Relaxed structures: CoNi2Sb8

In CoNi2Sb8, every Ni atom was replaced by Cu, Pd or Ag. Each began in the structure of CoNi2Sb8, and the atoms and the lattice relaxed within its symmetry.

CoNi2Sb8 (P-1), relaxed in PBEsol:
{"group": "P-1", "cell": {"a": 5.29, "b": 6.371, "c": 7.614, "alpha": 74.71, "beta": 80.49, "gamma": 76.22}, "sites": [["Co", "1a", 0, 0, 0], ["Ni", "2i", 0.3231, 0.3207, 0.3755], ["Sb", "2i", 0.1723, 0.2894, 0.0815], ["Sb", "2i", 0.1943, 0.6291, 0.5702], ["Sb", "2i", 0.3247, 0.0371, 0.698], ["Sb", "2i", 0.3347, 0.7239, 0.1735]]}

CoCu2Sb8 (P-1), relaxed in r2SCAN:
{"group": "P-1", "cell": {"a": 5.42, "b": 7.019, "c": 7.386, "alpha": 83.11, "beta": 81.07, "gamma": 77.64}, "sites": [["Co", "1a", 0, 0, 0], ["Cu", "2i", 0.2982, 0.2642, 0.4157], ["Sb", "2i", 0.1447, 0.302, 0.084], ["Sb", "2i", 0.2068, 0.6171, 0.5361], ["Sb", "2i", 0.3265, 0.0077, 0.7105], ["Sb", "2i", 0.3399, 0.7804, 0.1605]]}

CoAg2Sb8 (P-1), held on the lattice of CoNi2Sb8, relaxed in PBEsol:
{"group": "P-1", "cell": {"a": 5.29, "b": 6.371, "c": 7.614, "alpha": 74.71, "beta": 80.49, "gamma": 76.22}, "sites": [["Ag", "2i", 0.4026, 0.3442, 0.4419], ["Co", "1a", 0, 0, 0], ["Sb", "2i", 0.0731, 0.7546, 0.5405], ["Sb", "2i", 0.1661, 0.2861, 0.0805], ["Sb", "2i", 0.329, 0.7122, 0.1626], ["Sb", "2i", 0.3594, 0.0072, 0.7497]]}

CoAg2Sb8 (P-1), held on the lattice of CoNi2Sb8, relaxed in r2SCAN:
{"group": "P-1", "cell": {"a": 5.36, "b": 6.435, "c": 7.627, "alpha": 75.41, "beta": 80.61, "gamma": 76.03}, "sites": [["Ag", "2i", 0.4031, 0.3425, 0.4414], ["Co", "1a", 0, 0, 0], ["Sb", "2i", 0.0718, 0.7569, 0.5397], ["Sb", "2i", 0.1653, 0.286, 0.0811], ["Sb", "2i", 0.3292, 0.7161, 0.1637], ["Sb", "2i", 0.3599, 0.0081, 0.7525]]}
